Relaxed structures: Al5PSb4

Biaxial strain was applied to Al5PSb4 in the (0001) plane. Positive strain is tensile. Indices refer to the conventional cell of the ordered crystal (R3m). On the cubic axes of the simpler crystal in which P and Sb aren't told apart, (0001) is of the type {111}. The atoms and the rest of the lattice relaxed, so that the only stress is the imposed one.

Al5PSb4 (R3m), relaxed in HSE06 (VASP):
{"group": "R3m", "cell": {"a": 4.264, "c": 52.327}, "sites": [["Al", "3a", 0, 0, 0.2021], ["Al", "3a", 0, 0, 0.3977], ["Al", "3a", 0, 0, 0.6044], ["Al", "3a", 0, 0, 0.7999], ["Al", "3a", 0, 0, 0.9953], ["P", "3a", 0, 0, 0.95], ["Sb", "3a", 0, 0, 0.1512], ["Sb", "3a", 0, 0, 0.3468], ["Sb", "3a", 0, 0, 0.5534], ["Sb", "3a", 0, 0, 0.749]]}

Al5PSb4 (R3m), relaxed in PBEsol (VASP):
{"group": "R3m", "cell": {"a": 4.264, "c": 52.296}, "sites": [["Al", "3a", 0, 0, 0.2022], ["Al", "3a", 0, 0, 0.3976], ["Al", "3a", 0, 0, 0.6045], ["Al", "3a", 0, 0, 0.7999], ["Al", "3a", 0, 0, 0.9952], ["P", "3a", 0, 0, 0.9498], ["Sb", "3a", 0, 0, 0.1513], ["Sb", "3a", 0, 0, 0.3468], ["Sb", "3a", 0, 0, 0.5536], ["Sb", "3a", 0, 0, 0.749]]}

Al5PSb4 (R3m), +0.5% biaxial strain in the (0001) plane, relaxed in HSE06 (VASP):
{"group": "R3m", "cell": {"a": 4.285, "c": 52.193}, "sites": [["Al", "3a", 0, 0, 0.0046], ["Al", "3a", 0, 0, 0.2], ["Al", "3a", 0, 0, 0.3956], ["Al", "3a", 0, 0, 0.6022], ["Al", "3a", 0, 0, 0.7978], ["P", "3a", 0, 0, 0.0501], ["Sb", "3a", 0, 0, 0.2511], ["Sb", "3a", 0, 0, 0.4467], ["Sb", "3a", 0, 0, 0.6532], ["Sb", "3a", 0, 0, 0.8489]]}

Al5PSb4 (R3m), +0.5% biaxial strain in the (0001) plane, relaxed in PBEsol (VASP):
{"group": "R3m", "cell": {"a": 4.285, "c": 52.149}, "sites": [["Al", "3a", 0, 0, 0.2023], ["Al", "3a", 0, 0, 0.3977], ["Al", "3a", 0, 0, 0.6046], ["Al", "3a", 0, 0, 0.8], ["Al", "3a", 0, 0, 0.9953], ["P", "3a", 0, 0, 0.9498], ["Sb", "3a", 0, 0, 0.1512], ["Sb", "3a", 0, 0, 0.3467], ["Sb", "3a", 0, 0, 0.5534], ["Sb", "3a", 0, 0, 0.7489]]}

Al5PSb4 (R3m), +0.5% biaxial strain in the (0001) plane, relaxed in r2SCAN (VASP):
{"group": "R3m", "cell": {"a": 4.294, "c": 52.285}, "sites": [["Al", "3a", 0, 0, 0.0046], ["Al", "3a", 0, 0, 0.2], ["Al", "3a", 0, 0, 0.3956], ["Al", "3a", 0, 0, 0.6022], ["Al", "3a", 0, 0, 0.7978], ["P", "3a", 0, 0, 0.05], ["Sb", "3a", 0, 0, 0.2511], ["Sb", "3a", 0, 0, 0.4467], ["Sb", "3a", 0, 0, 0.6532], ["Sb", "3a", 0, 0, 0.8489]]}

Al5PSb4 (R3m), +1% biaxial strain in the (0001) plane, relaxed in HSE06 (VASP):
{"group": "R3m", "cell": {"a": 4.307, "c": 52.062}, "sites": [["Al", "3a", 0, 0, 0.2023], ["Al", "3a", 0, 0, 0.3979], ["Al", "3a", 0, 0, 0.6044], ["Al", "3a", 0, 0, 0.8001], ["Al", "3a", 0, 0, 0.9955], ["P", "3a", 0, 0, 0.9499], ["Sb", "3a", 0, 0, 0.1511], ["Sb", "3a", 0, 0, 0.3467], ["Sb", "3a", 0, 0, 0.5532], ["Sb", "3a", 0, 0, 0.7489]]}

Al5PSb4 (R3m), +1% biaxial strain in the (0001) plane, relaxed in PBEsol (VASP):
{"group": "R3m", "cell": {"a": 4.306, "c": 52.003}, "sites": [["Al", "3a", 0, 0, 0.2024], ["Al", "3a", 0, 0, 0.3978], ["Al", "3a", 0, 0, 0.6046], ["Al", "3a", 0, 0, 0.8001], ["Al", "3a", 0, 0, 0.9954], ["P", "3a", 0, 0, 0.9497], ["Sb", "3a", 0, 0, 0.1511], ["Sb", "3a", 0, 0, 0.3466], ["Sb", "3a", 0, 0, 0.5533], ["Sb", "3a", 0, 0, 0.7489]]}

Al5PSb4 (R3m), +1% biaxial strain in the (0001) plane, relaxed in r2SCAN (VASP):
{"group": "R3m", "cell": {"a": 4.316, "c": 52.155}, "sites": [["Al", "3a", 0, 0, 0.2023], ["Al", "3a", 0, 0, 0.3979], ["Al", "3a", 0, 0, 0.6044], ["Al", "3a", 0, 0, 0.8001], ["Al", "3a", 0, 0, 0.9955], ["P", "3a", 0, 0, 0.9499], ["Sb", "3a", 0, 0, 0.1511], ["Sb", "3a", 0, 0, 0.3467], ["Sb", "3a", 0, 0, 0.5532], ["Sb", "3a", 0, 0, 0.7489]]}

Al5PSb4 (R3m), +1.5% biaxial strain in the (0001) plane, relaxed in HSE06 (VASP):
{"group": "R3m", "cell": {"a": 4.328, "c": 51.933}, "sites": [["Al", "3a", 0, 0, 0.2023], ["Al", "3a", 0, 0, 0.398], ["Al", "3a", 0, 0, 0.6045], ["Al", "3a", 0, 0, 0.8002], ["Al", "3a", 0, 0, 0.9956], ["P", "3a", 0, 0, 0.9499], ["Sb", "3a", 0, 0, 0.151], ["Sb", "3a", 0, 0, 0.3466], ["Sb", "3a", 0, 0, 0.5531], ["Sb", "3a", 0, 0, 0.7488]]}

Al5PSb4 (R3m), +1.5% biaxial strain in the (0001) plane, relaxed in PBEsol (VASP):
{"group": "R3m", "cell": {"a": 4.328, "c": 51.86}, "sites": [["Al", "3a", 0, 0, 0.2025], ["Al", "3a", 0, 0, 0.3979], ["Al", "3a", 0, 0, 0.6047], ["Al", "3a", 0, 0, 0.8002], ["Al", "3a", 0, 0, 0.9955], ["P", "3a", 0, 0, 0.9497], ["Sb", "3a", 0, 0, 0.151], ["Sb", "3a", 0, 0, 0.3465], ["Sb", "3a", 0, 0, 0.5532], ["Sb", "3a", 0, 0, 0.7488]]}

Al5PSb4 (R3m), +1.5% biaxial strain in the (0001) plane, relaxed in r2SCAN (VASP):
{"group": "R3m", "cell": {"a": 4.337, "c": 52.026}, "sites": [["Al", "3a", 0, 0, 0.0044], ["Al", "3a", 0, 0, 0.1998], ["Al", "3a", 0, 0, 0.3955], ["Al", "3a", 0, 0, 0.602], ["Al", "3a", 0, 0, 0.7976], ["P", "3a", 0, 0, 0.0501], ["Sb", "3a", 0, 0, 0.2512], ["Sb", "3a", 0, 0, 0.4469], ["Sb", "3a", 0, 0, 0.6534], ["Sb", "3a", 0, 0, 0.849]]}

Al5PSb4 (R3m), +1.5% biaxial strain in the (0001) plane, other dimensions held, relaxed in HSE06 (VASP):
{"group": "R3m", "cell": {"a": 4.328, "c": 52.327}, "sites": [["Al", "3a", 0, 0, 0.2023], ["Al", "3a", 0, 0, 0.3979], ["Al", "3a", 0, 0, 0.6044], ["Al", "3a", 0, 0, 0.8001], ["Al", "3a", 0, 0, 0.9956], ["P", "3a", 0, 0, 0.95], ["Sb", "3a", 0, 0, 0.151], ["Sb", "3a", 0, 0, 0.3467], ["Sb", "3a", 0, 0, 0.5532], ["Sb", "3a", 0, 0, 0.7489]]}

Al5PSb4 (R3m), +1.5% biaxial strain in the (0001) plane, other dimensions held, relaxed in PBEsol (VASP):
{"group": "R3m", "cell": {"a": 4.328, "c": 52.296}, "sites": [["Al", "3a", 0, 0, 0.2023], ["Al", "3a", 0, 0, 0.3978], ["Al", "3a", 0, 0, 0.6046], ["Al", "3a", 0, 0, 0.8001], ["Al", "3a", 0, 0, 0.9954], ["P", "3a", 0, 0, 0.9498], ["Sb", "3a", 0, 0, 0.1511], ["Sb", "3a", 0, 0, 0.3466], ["Sb", "3a", 0, 0, 0.5533], ["Sb", "3a", 0, 0, 0.7489]]}

Al5PSb4 (R3m), +1.5% biaxial strain in the (0001) plane, other dimensions held, relaxed in r2SCAN (VASP):
{"group": "R3m", "cell": {"a": 4.337, "c": 52.418}, "sites": [["Al", "3a", 0, 0, 0.0045], ["Al", "3a", 0, 0, 0.1999], ["Al", "3a", 0, 0, 0.3956], ["Al", "3a", 0, 0, 0.6021], ["Al", "3a", 0, 0, 0.7977], ["P", "3a", 0, 0, 0.05], ["Sb", "3a", 0, 0, 0.2511], ["Sb", "3a", 0, 0, 0.4468], ["Sb", "3a", 0, 0, 0.6533], ["Sb", "3a", 0, 0, 0.849]]}
